Relaxed structures: Ta2Mo3

Films of Ta2Mo3 with (110) faces were cut to different thicknesses. Each has the bulk's composition, and bare surfaces. The in-plane lattice was held at the bulk's, and all atoms relaxed.

The (110) surface of Ta2Mo3 (P4/mmm), 4.5 Å film, relaxed in r2SCAN:
20
Lattice="16.0461 0 0 0 4.527 0 0 0 15.2491" pbc="T T F"
Mo 8.023 0 6.547
Mo 1.553 0 6.601
Mo 4.791 0 6.551
Mo 11.255 0 6.551
Mo 14.494 0 6.601
Mo 0 2.264 6.649
Ta 3.204 2.264 6.568
Ta 6.413 2.264 6.585
Ta 9.633 2.264 6.585
Ta 12.842 2.264 6.568
Mo 0 0 8.6
Mo 1.553 2.264 8.648
Mo 14.494 2.264 8.648
Ta 3.204 0 8.681
Ta 6.413 0 8.664
Ta 9.633 0 8.664
Ta 12.842 0 8.681
Mo 4.791 2.264 8.699
Mo 8.023 2.264 8.702
Mo 11.255 2.264 8.699

The (110) surface of Ta2Mo3 (P4/mmm), 4.5 Å film, relaxed in PBEsol:
20
Lattice="15.9413 0 0 0 4.4982 0 0 0 15.2491" pbc="T T F"
Mo 1.546 0 6.611
Mo 4.76 0 6.574
Mo 7.971 0 6.58
Mo 11.182 0 6.574
Mo 14.395 0 6.611
Ta 3.18 2.249 6.564
Ta 6.369 2.249 6.582
Ta 9.572 2.249 6.582
Ta 12.761 2.249 6.564
Mo 0 2.249 6.658
Mo 0 0 8.591
Mo 1.546 2.249 8.638
Mo 14.395 2.249 8.638
Ta 3.18 0 8.685
Ta 6.369 0 8.667
Ta 9.572 0 8.667
Ta 12.761 0 8.685
Mo 4.76 2.249 8.675
Mo 7.971 2.249 8.669
Mo 11.182 2.249 8.675

The (110) surface of Ta2Mo3 (P4/mmm), 6.7 Å film, relaxed in r2SCAN:
30
Lattice="16.0461 0 0 0 4.527 0 0 0 17.4982" pbc="T T F"
Mo 4.811 0 6.494
Mo 8.023 0 6.48
Mo 11.235 0 6.494
Ta 3.217 2.264 6.538
Ta 6.427 2.264 6.533
Ta 9.62 2.264 6.533
Ta 12.829 2.264 6.538
Mo 1.556 0 6.582
Mo 14.49 0 6.582
Mo 0 2.264 6.645
Mo 0 0 8.749
Ta 3.202 0 8.749
Ta 6.412 0 8.749
Ta 9.634 0 8.749
Ta 12.844 0 8.749
Mo 1.565 2.264 8.749
Mo 4.79 2.264 8.749
Mo 8.023 2.264 8.749
Mo 11.257 2.264 8.749
Mo 14.482 2.264 8.749
Mo 1.556 0 10.917
Mo 14.49 0 10.917
Mo 0 2.264 10.853
Mo 4.811 0 11.005
Mo 8.023 0 11.019
Mo 11.235 0 11.005
Ta 3.217 2.264 10.96
Ta 6.427 2.264 10.966
Ta 9.62 2.264 10.966
Ta 12.829 2.264 10.96

The (110) surface of Ta2Mo3 (P4/mmm), 6.7 Å film, relaxed in PBEsol:
30
Lattice="15.9413 0 0 0 4.4982 0 0 0 17.4982" pbc="T T F"
Mo 4.779 0 6.521
Mo 7.971 0 6.506
Mo 11.162 0 6.521
Ta 3.194 2.249 6.546
Ta 6.385 2.249 6.54
Ta 9.556 2.249 6.54
Ta 12.747 2.249 6.546
Mo 1.546 0 6.602
Mo 14.395 0 6.602
Mo 0 2.249 6.662
Mo 0 0 8.749
Ta 3.181 0 8.749
Ta 6.37 0 8.749
Ta 9.571 0 8.749
Ta 12.76 0 8.749
Mo 1.56 2.249 8.749
Mo 4.759 2.249 8.749
Mo 7.971 2.249 8.749
Mo 11.183 2.249 8.749
Mo 14.382 2.249 8.749
Mo 0 2.249 10.836
Mo 1.546 0 10.897
Mo 14.395 0 10.897
Mo 4.779 0 10.977
Mo 7.971 0 10.992
Mo 11.162 0 10.977
Ta 3.194 2.249 10.952
Ta 6.385 2.249 10.958
Ta 9.556 2.249 10.958
Ta 12.747 2.249 10.952
